Relaxed structures: Ag3BiSe4

The crystal structure of Ag3BiSe4 was changed from Pc to Pmn21 or I-42m. The composition was held, and the atoms and the lattice relaxed within each structure's symmetry.

Ag3BiSe4 (Pmn21), relaxed in PBEsol (VASP):
{"group": "Pmn2_1", "cell": {"a": 8.412, "b": 7.363, "c": 7.058}, "sites": [["Ag", "2a", 0, 0.8367, 0.0029], ["Ag", "4b", 0.2452, 0.672, 0.5163], ["Bi", "2a", 0, 0.1661, 0.5144], ["Se", "2a", 0, 0.1708, 0.9045], ["Se", "2a", 0, 0.8234, 0.3695], ["Se", "4b", 0.2403, 0.6543, 0.8807]]}
